Relaxed structures: In3GaAl2N6

Biaxial strain was applied to In3GaAl2N6 in the (11-20) plane. Positive strain is tensile. Indices refer to the conventional cell of the ordered crystal (P3m1). The atoms and the rest of the lattice relaxed, so that the only stress is the imposed one.

In3GaAl2N6 (P3m1), -2.4% biaxial strain in the (11-20) plane, relaxed in PBEsol (VASP):
{"group": "Cm", "cell": {"a": 5.62, "b": 3.397, "c": 15.995, "beta": 90.0}, "sites": [["Al", "2a", 0.3339, 0, 0.3233], ["Al", "2a", 0.4994, 0.5, 0.8372], ["Ga", "2a", 0.0004, 0, 0.1716], ["In", "2a", 0.3353, 0, 0.6719], ["In", "2a", 0.337, 0, 0.0029], ["In", "2a", 0.4961, 0.5, 0.4892], ["N", "2a", 0.3369, 0, 0.8684], ["N", "2a", 0.338, 0, 0.5397], ["N", "2a", 0.3387, 0, 0.2068], ["N", "2a", 0.4932, 0.5, 0.7217], ["N", "2a", 0.4948, 0.5, 0.0527], ["N", "2a", 0.4964, 0.5, 0.3546]]}

In3GaAl2N6 (P3m1), -1.2% biaxial strain in the (11-20) plane, relaxed in PBEsol (VASP):
{"group": "Cm", "cell": {"a": 5.689, "b": 3.358, "c": 16.191, "beta": 90.0}, "sites": [["Al", "2a", 0.3335, 0, 0.323], ["Al", "2a", 0.4998, 0.5, 0.8368], ["Ga", "2a", 0.0001, 0, 0.1712], ["In", "2a", 0.3344, 0, 0.6714], ["In", "2a", 0.3349, 0, 0.0025], ["In", "2a", 0.4983, 0.5, 0.4888], ["N", "2a", 0.3349, 0, 0.8688], ["N", "2a", 0.3356, 0, 0.5401], ["N", "2a", 0.3357, 0, 0.2072], ["N", "2a", 0.497, 0.5, 0.722], ["N", "2a", 0.4975, 0.5, 0.0531], ["N", "2a", 0.4983, 0.5, 0.355]]}

In3GaAl2N6 (P3m1), +1.2% biaxial strain in the (11-20) plane, relaxed in PBEsol (VASP):
{"group": "Cm", "cell": {"a": 5.827, "b": 3.295, "c": 16.585, "beta": 90.0}, "sites": [["Al", "2a", 0.0001, 0, 0.1639], ["Al", "2a", 0.1664, 0.5, 0.6776], ["Ga", "2a", 0.4999, 0.5, 0.8297], ["In", "2a", 0.168, 0.5, 0.3292], ["In", "2a", 0.168, 0.5, 0.9981], ["In", "2a", 0.4985, 0.5, 0.5115], ["N", "2a", 0.1681, 0.5, 0.1306], ["N", "2a", 0.1683, 0.5, 0.7921], ["N", "2a", 0.1687, 0.5, 0.4592], ["N", "2a", 0.4977, 0.5, 0.2774], ["N", "2a", 0.4978, 0.5, 0.9464], ["N", "2a", 0.4984, 0.5, 0.6442]]}

In3GaAl2N6 (P3m1), +2.4% biaxial strain in the (11-20) plane, relaxed in PBEsol (VASP):
{"group": "Cm", "cell": {"a": 5.896, "b": 3.269, "c": 16.781, "beta": 90.0}, "sites": [["Al", "2a", 0.0004, 0, 0.1643], ["Al", "2a", 0.166, 0.5, 0.6779], ["Ga", "2a", 0.4996, 0.5, 0.8301], ["In", "2a", 0.169, 0.5, 0.9982], ["In", "2a", 0.1693, 0.5, 0.3293], ["In", "2a", 0.4976, 0.5, 0.5116], ["N", "2a", 0.1692, 0.5, 0.1305], ["N", "2a", 0.1693, 0.5, 0.7918], ["N", "2a", 0.1708, 0.5, 0.459], ["N", "2a", 0.4957, 0.5, 0.9462], ["N", "2a", 0.496, 0.5, 0.2772], ["N", "2a", 0.4971, 0.5, 0.644]]}

In3GaAl2N6 (P3m1), +2.4% biaxial strain in the (11-20) plane, other dimensions held, relaxed in PBEsol (VASP):
{"group": "Cm", "cell": {"a": 5.896, "b": 3.325, "c": 16.781, "beta": 90.0}, "sites": [["Al", "2a", 0.0004, 0, 0.1643], ["Al", "2a", 0.1661, 0.5, 0.6777], ["Ga", "2a", 0.4998, 0.5, 0.83], ["In", "2a", 0.1679, 0.5, 0.9978], ["In", "2a", 0.1683, 0.5, 0.329], ["In", "2a", 0.4987, 0.5, 0.5111], ["N", "2a", 0.168, 0.5, 0.7921], ["N", "2a", 0.1681, 0.5, 0.1306], ["N", "2a", 0.1692, 0.5, 0.4592], ["N", "2a", 0.4974, 0.5, 0.9466], ["N", "2a", 0.4977, 0.5, 0.2776], ["N", "2a", 0.4983, 0.5, 0.6441]]}
